Relaxed structures: CrNiF6

In CrNiF6, every Cr atom was replaced by Al or Fe. Each began in the structure of CrNiF6, and the atoms and the lattice relaxed within its symmetry.

AlNiF6 (R-3), spin-polarized, relaxed in PBEsol (doubtful: two programs disagree under PBEsol):
{"group": "R-3", "cell": {"a": 4.907, "c": 12.826}, "sites": [["Al", "3b", 0, 0, 0.5], ["F", "18f", 0.0095, 0.6169, 0.2479], ["Ni", "3a", 0, 0, 0]]}

AlNiF6 (R-3), spin-polarized, relaxed in HSE06:
{"group": "R-3", "cell": {"a": 4.987, "c": 12.742}, "sites": [["Al", "3b", 0, 0, 0.5], ["F", "18f", 0.0084, 0.4104, 0.2482], ["Ni", "3a", 0, 0, 0]]}

FeNiF6 (R-3), spin-polarized, relaxed in PBEsol (doubtful: two programs disagree under PBEsol):
{"group": "R-3", "cell": {"a": 4.968, "c": 13.157}, "sites": [["F", "18f", 0.0051, 0.621, 0.249], ["Fe", "3b", 0, 0, 0.5], ["Ni", "3a", 0, 0, 0]]}

AlNiF6 (R-3), held on the lattice of CrNiF6, spin-polarized, relaxed in r2SCAN (doubtful: two programs disagree under PBEsol):
{"group": "R-3", "cell": {"a": 4.9, "c": 13.163}, "sites": [["Al", "3b", 0, 0, 0.5], ["F", "18f", 0.0083, 0.3992, 0.2475], ["Ni", "3a", 0, 0, 0]]}

AlNiF6 (R-3), held on the lattice of CrNiF6, spin-polarized, relaxed in PBEsol (doubtful: two programs disagree under PBEsol):
{"group": "R-3", "cell": {"a": 4.899, "c": 13.11}, "sites": [["Al", "3b", 0, 0, 0.5], ["F", "18f", 0.0089, 0.3963, 0.2476], ["Ni", "3a", 0, 0, 0]]}

AlNiF6 (R-3), held on the lattice of CrNiF6, spin-polarized, relaxed in HSE06:
{"group": "R-3", "cell": {"a": 5.072, "c": 13.208}, "sites": [["Al", "3b", 0, 0, 0.5], ["F", "18f", 0.0071, 0.57, 0.2478], ["Ni", "3a", 0, 0, 0]]}
